Fe7Pt (P4/mmm)

The starting structure is that of PtNi3 (Pm-3m), with Ni replaced by Fe and half of the Pt replaced by Fe in one ordered arrangement.

The geometry is from PBEsol (VASP, 500 eV cutoff) under symmetry constraints. Values from the machine-learned potential SevenNet-0 and r2SCAN (VASP) follow a separate relaxation.

Computing times, on virtual CPUs of a shared Intel Xeon server
Method | k-points | One run
PBEsol (VASP) | 9×9×6 | not given
r2SCAN (VASP) | 9×9×6 | not given
OFR2 (VASP) | 9×9×6 | not given
SevenNet-0 | n/a | under 1 s on 1 CPU
PBEsol+DMFT (w2dynamics) | 10×10×8 | 11 min on 16 CPUs
One run is the wall time to compute the 8-atom cell from scratch, at fixed geometry with those k-points, plus any analysis of its bands, orbitals and charges, which differs between methods. DMFT's k-points and times are for primitive cells, which can have fewer atoms, and one run covers its bands and all the iterations of its loop.

Optical values are for the mean permittivity over polarisations, from direct transitions, broadened by 0.1 eV or more, and lack excitons, local fields and phonons. They have a k-mesh of their own (14×14×10), which can leave them a few per cent off. Free electrons have Gaussian fillings of 0.2 eV here, and an assumed damping of 0.1 eV. In tests on known metals, the reflectance of orange or red light was typically 5 points off, but up to 30 in coloured ones such as copper and gold. Bulk Fe7Pt was computed with parallel spins. At its relaxed geometry under PBEsol, the lower of two antiparallel starts ends about 65 meV per magnetic atom higher, and no other order was tried.

data_Fe7Pt
_symmetry_space_group_name_H-M 'P4/mmm'
_symmetry_Int_Tables_number 123
_cell_length_a 4.048
_cell_length_b 4.048
_cell_length_c 5.76
_cell_angle_alpha 90
_cell_angle_beta 90
_cell_angle_gamma 90
loop_
_atom_site_label
_atom_site_fract_x
_atom_site_fract_y
_atom_site_fract_z
Fe1 0 0.5 0.2621
Fe2 0.5 0.5 0
Fe3 0.5 0.5 0.5
Fe4 0 0 0.5
Pt1 0 0 0

Property | Method and value
Formation energy (eV/atom) | PBEsol gives −0.022, SevenNet-0 gives −0.110, r2SCAN gives −0.131
Spin moment per atom (μB) | PBEsol gives 2.29, r2SCAN gives 2.47
Volume per atom (Å³) | PBEsol gives 11.80, SevenNet-0 gives 12.36, r2SCAN gives 12.29
Reflectance at 589 nm (%) | PBEsol gives 59.0, r2SCAN gives 56.1

It has no band gap in PBEsol, and the states at the Fermi level are mainly Fe d. LDA in the program GPAW has no result, as it didn't converge within the allowed steps. Dynamical mean-field theory (PBEsol+DMFT in w2dynamics; U = 6.6 eV and J = 0.82 eV on Fe d) describes the paramagnet at 600 K. Such results depend on U and J. The paramagnet is a bad metal, in which d electrons of Fe scatter too strongly to form quasiparticles, so it has no mass enhancement. It has unscreened d moments of up to 2.1 μB.

At 0 K, SevenNet-0 finds it unstable, with imaginary vibration in a supercell of 64 atoms (down to 50i cm⁻¹).